Relaxed structures: TiVS2Se2

The amount of Cl in TiVS2Se2 was varied, by putting it in place of one S atom (next to 3 Ti) in cells of 24 and 12 atoms. In each cell the atoms and the lattice relaxed.

Cl substituting for S (next to 3 Ti) in TiVS2Se2 (P3m1), 12.5% Cl, spin-polarized, relaxed in PBE+D3(BJ) (GPAW):
{"group": "P3m1", "cell": {"a": 6.586, "c": 12.088}, "sites": [["Cl", "1c", "2/3", "1/3", 0.3818], ["S", "1a", 0, 0, 0.874], ["S", "3d", 0.1673, 0.3346, 0.3757], ["S", "3d", 0.5, 0.0001, 0.8739], ["Se", "1a", 0, 0, 0.6226], ["Se", "1c", "2/3", "1/3", 0.1182], ["Se", "3d", 0.0006, 0.5003, 0.6228], ["Se", "3d", 0.1667, 0.3333, 0.113], ["Ti", "1a", 0, 0, 0.2573], ["Ti", "3d", 0.0077, 0.5039, 0.2519], ["V", "1c", "2/3", "1/3", 0.7583], ["V", "3d", 0.1666, 0.3331, 0.7586]]}

Cl substituting for S (next to 3 Ti) in TiVS2Se2 (P3m1), 25% Cl, spin-polarized, relaxed in PBE+D3(BJ) (GPAW):
12
Lattice="1.6455 -2.8501 0 -3.291 0 0 0 0 -24.3295" pbc="T T T"
S 0 -1.9 -22.74
V 0 0 -21.337
Se 0 -1.9 -19.699
S 0 0 -16.774
Ti 0 -1.9 -15.321
Se 0 0 -13.613
S 0 -1.9 -10.699
V 0 0 -9.306
Se 0 -1.9 -7.662
Cl 0 0 -4.563
Ti 0 -1.9 -2.942
Se 0 0 -1.319
